Relaxed structures: TaNbN2

Shear strain was applied to TaNbN2 between [1-100] and [0001]. The strain is the decrease of the right angle between them, in hundredths of a radian. Only the atoms relaxed in the strained cells.

TaNbN2 (P-3m1), +0.75% shear strain between [1-100] and [0001], relaxed in PBEsol (Quantum ESPRESSO):
{"group": "C2/m", "cell": {"a": 5.108, "b": 2.949, "c": 11.078, "beta": 90.43}, "sites": [["N", "2a", 0, 0, 0], ["N", "2c", 0, 0, 0.5], ["N", "4i", 0.0002, 0, 0.7495], ["Nb", "4i", 0.1667, 0.5, 0.8756], ["Ta", "4i", 0.1666, 0.5, 0.3744]]}

TaNbN2 (P-3m1), +1.5% shear strain between [1-100] and [0001], relaxed in PBEsol (Quantum ESPRESSO):
{"group": "C2/m", "cell": {"a": 5.108, "b": 2.949, "c": 11.078, "beta": 90.86}, "sites": [["N", "2a", 0, 0, 0], ["N", "2c", 0, 0, 0.5], ["N", "4i", 0.0003, 0, 0.7495], ["Nb", "4i", 0.1667, 0.5, 0.8756], ["Ta", "4i", 0.1665, 0.5, 0.3744]]}

TaNbN2 (P-3m1), +2.25% shear strain between [1-100] and [0001], relaxed in PBEsol (Quantum ESPRESSO):
{"group": "C2/m", "cell": {"a": 5.108, "b": 2.949, "c": 11.079, "beta": 91.29}, "sites": [["N", "2a", 0, 0, 0], ["N", "2c", 0, 0, 0.5], ["N", "4i", 0.0005, 0, 0.7495], ["Nb", "4i", 0.1666, 0.5, 0.8756], ["Ta", "4i", 0.1664, 0.5, 0.3744]]}
